Crystal record: W3Pt2 (P63/mmc)

This crystal was derived from Mo3Pt2 (P63/mmc; itself made from Pt2Si3 by substitution) by replacing Mo by W.

How was it computed?
The geometry is from PBEsol (our DFT code, 420 eV cutoff) under symmetry constraints. Single-point runs followed with the hybrid HSE06 (our DFT code). Values from the machine-learned potential SevenNet-0 follow a separate relaxation.

Computing times, on virtual CPUs of a shared AMD EPYC server
Method | k-points | One run
PBEsol (our DFT code) | 9×9×2 | 25 s on 1 CPU
r2SCAN (GPAW) | 9×9×2 | not given
rMS-RPBEl (VASP) | 9×9×2 | not given
HSE06 (our DFT code) | 9×9×2 | 53 s on 6 CPUs
SevenNet-0 | n/a | under 1 s on 1 CPU
One run is the wall time to compute the 10-atom cell from scratch, at fixed geometry with those k-points, plus any analysis of its bands, orbitals and charges, which differs between methods.

A machine-learned potential finds that this structure, once disturbed, distorts and gains at least 757 meV per atom. PBEsol: This metal's phonons change too much with the k-mesh or smearing to give. HSE06 tends to make a metal's bands too wide and its moments too large, so a GGA is often nearer to measurement. The density of states is a broadened average over interpolated bands, and can be 20% or more from the value at the Fermi level itself.

Where are the atoms?
The crystal is hexagonal (P63/mmc). Its primitive cell in POSCAR format:
W3Pt2
1.0
3.9009 0 0
-1.9504 3.3783 0
0 0 13.6566
W Pt
6 4
Direct
0.3333 0.6667 0.5488
0.6667 0.3333 0.0488
0.6667 0.3333 0.4512
0.3333 0.6667 0.9512
0 0 0.25
0 0 0.75
0.3333 0.6667 0.3475
0.6667 0.3333 0.8475
0.6667 0.3333 0.6525
0.3333 0.6667 0.1525

What does the calculation predict?
Formation energy (eV/atom): PBEsol gives 0.743, SevenNet-0 gives 0.502
Volume per atom (Å³): PBEsol gives 18.00, SevenNet-0 gives 18.32
Density of states at E_F (states/eV per atom): PBEsol gives 1.18, HSE06 gives 0.91

It has no band gap in PBEsol, and the states at the Fermi level are mainly W d. It has none in HSE06 either. The force field EAM has no result, as it relaxes the crystal to another structure.

What is known of its stability?
At 0 K, PBEsol finds it unstable against strain. In PBEsol it is unstable against its elements.